Relaxed structures: Sc3In2N5

Biaxial strain was applied to Sc3In2N5 in the (001) plane. Positive strain is tensile. The atoms and the rest of the lattice relaxed, so that the only stress is the imposed one.

Sc3In2N5 (I4/mmm), +1% biaxial strain in the (001) plane, relaxed in PBEsol (Quantum ESPRESSO):
{"group": "I4/mmm", "cell": {"a": 3.235, "c": 22.695}, "sites": [["In", "4e", 0, 0, 0.3989], ["N", "2b", 0, 0, 0.5], ["N", "4e", 0, 0, 0.1005], ["N", "4e", 0, 0, 0.2968], ["Sc", "2a", 0, 0, 0], ["Sc", "4e", 0, 0, 0.2009]]}

Sc3In2N5 (I4/mmm), +2% biaxial strain in the (001) plane, relaxed in PBEsol (Quantum ESPRESSO):
{"group": "I4/mmm", "cell": {"a": 3.267, "c": 22.527}, "sites": [["In", "4e", 0, 0, 0.399], ["N", "2b", 0, 0, 0.5], ["N", "4e", 0, 0, 0.1005], ["N", "4e", 0, 0, 0.2969], ["Sc", "2a", 0, 0, 0], ["Sc", "4e", 0, 0, 0.2007]]}

Sc3In2N5 (I4/mmm), +3% biaxial strain in the (001) plane, relaxed in PBEsol (Quantum ESPRESSO):
{"group": "I4/mmm", "cell": {"a": 3.299, "c": 22.369}, "sites": [["In", "4e", 0, 0, 0.399], ["N", "2b", 0, 0, 0.5], ["N", "4e", 0, 0, 0.1004], ["N", "4e", 0, 0, 0.297], ["Sc", "2a", 0, 0, 0], ["Sc", "4e", 0, 0, 0.2006]]}

Sc3In2N5 (I4/mmm), +3% biaxial strain in the (001) plane, other dimensions held, relaxed in PBEsol (Quantum ESPRESSO):
{"group": "I4/mmm", "cell": {"a": 3.299, "c": 22.866}, "sites": [["In", "4e", 0, 0, 0.3989], ["N", "2b", 0, 0, 0.5], ["N", "4e", 0, 0, 0.1006], ["N", "4e", 0, 0, 0.2967], ["Sc", "2a", 0, 0, 0], ["Sc", "4e", 0, 0, 0.201]]}
